Relaxed structures: Ge3Si

In Ge3Si, one Si atom in 8 was replaced by P or Sb. All runs used one cell of 32 atoms, in which the atoms and the lattice relaxed.

P substituting for Si in Ge3Si (P63mc), 1 in 8, relaxed in PBEsol (GPAW):
{"group": "P3m1", "cell": {"a": 7.94, "c": 12.983}, "sites": [["Ge", "1a", 0, 0, 0.1593], ["Ge", "1b", "1/3", "2/3", 0.0918], ["Ge", "1b", "1/3", "2/3", 0.4054], ["Ge", "1b", "1/3", "2/3", 0.5942], ["Ge", "1b", "1/3", "2/3", 0.9031], ["Ge", "1c", "2/3", "1/3", 0.657], ["Ge", "3d", 0.0014, 0.5007, 0.1576], ["Ge", "3d", 0.1666, 0.3332, 0.6585], ["Ge", "3d", 0.3318, 0.1659, 0.593], ["Ge", "3d", 0.3324, 0.1662, 0.9052], ["Ge", "3d", 0.3342, 0.1671, 0.095], ["Ge", "3d", 0.3375, 0.1688, 0.4034], ["P", "1a", 0, 0, 0.3447], ["Si", "1c", "2/3", "1/3", 0.8451], ["Si", "3d", 0.0029, 0.5014, 0.3426], ["Si", "3d", 0.1663, 0.3327, 0.8446]]}

Sb substituting for Si in Ge3Si (P63mc), 1 in 8, relaxed in PBEsol (GPAW):
{"group": "P3m1", "cell": {"a": 8.001, "c": 13.058}, "sites": [["Ge", "1a", 0, 0, 0.1418], ["Ge", "1b", "1/3", "2/3", 0.0931], ["Ge", "1b", "1/3", "2/3", 0.4052], ["Ge", "1b", "1/3", "2/3", 0.5939], ["Ge", "1b", "1/3", "2/3", 0.904], ["Ge", "1c", "2/3", "1/3", 0.6612], ["Ge", "3d", 0.0008, 0.5004, 0.1572], ["Ge", "3d", 0.1673, 0.3347, 0.6588], ["Ge", "3d", 0.3339, 0.1669, 0.9023], ["Ge", "3d", 0.3347, 0.1673, 0.5977], ["Ge", "3d", 0.3388, 0.1694, 0.0909], ["Ge", "3d", 0.3586, 0.1793, 0.4099], ["Sb", "1a", 0, 0, 0.3435], ["Si", "1c", "2/3", "1/3", 0.8452], ["Si", "3d", 0.0029, 0.5014, 0.3425], ["Si", "3d", 0.1669, 0.3337, 0.8447]]}
